Crystal record: Ti3Mo3RhCu (R3)

This crystal was built from Ti3Mo3IrCu (R3; itself made from Mo3Pt by substitution) by replacing Ir by Rh.

Method
r2SCAN: meta-GGA DFT, gave the structure
HSE06: hybrid DFT, relaxed for itself

Computing times, on virtual CPUs of a shared AMD EPYC server
Method | k-points | One run
r2SCAN | 8×8×8 | 1.8 min on 1 CPU
r2SCAN+SOC | 8×8×8 | 2.8 min on 2 CPUs
HSE06 | 7×7×7 | 2.3 min on 6 CPUs
HSE12 | 7×7×7 | 2 min on 6 CPUs
One run is the wall time to compute the 8-atom cell from scratch, at fixed geometry with those k-points, plus any analysis of its bands, orbitals and charges, which differs between methods.

The resistivity is only the part that phonons cause in a perfect, ordered crystal, by the Boltzmann equation with harmonic phonons and no thermal expansion. In tests, half of 74 compounds measured 1.1 to 2 times r2SCAN's value, or 1.2 to 2.1 times PBEsol's, in part from their defects. A quarter measured more, carbides often several times as much, and a few about a third less than was computed. With a mean free path under about 3 nm a real metal's resistivity begins to saturate. That is left out, and may be why PBEsol puts titanium's and vanadium's about 25% high. Vanadium's is 60% high in r2SCAN, which makes its coupling too strong. The mean over directions is the inverse of the mean conductivity, and is near a polycrystal's value. HSE06 tends to make a metal's bands too wide and its moments too large, so a GGA is often nearer to measurement.

Structure
data_Ti3Mo3RhCu
_symmetry_space_group_name_H-M 'R3'
_symmetry_Int_Tables_number 146
_cell_length_a 6.96
_cell_length_b 6.96
_cell_length_c 8.607
_cell_angle_alpha 90
_cell_angle_beta 90
_cell_angle_gamma 120
loop_
_atom_site_label
_atom_site_fract_x
_atom_site_fract_y
_atom_site_fract_z
Ti1 0.6662 0.0795 0.0839
Cu1 0 0 0.506
Mo1 0.2455 0.0039 0.2511
Rh1 0 0 0.9889

Properties
Formation energy (eV/atom): r2SCAN gives −0.202, HSE06 gives −0.180
Volume per atom (Å³): r2SCAN gives 15.05, HSE06 gives 14.92
Resistivity from phonons at 300 K (mean over directions), in μΩ cm: r2SCAN gives 107.2

It has no band gap in r2SCAN, and the states at the Fermi level are mainly Mo d and Ti d. It has none in HSE06 or HSE12 either.

Stability
At 0 K, r2SCAN finds no imaginary vibration in a supercell of 216 atoms.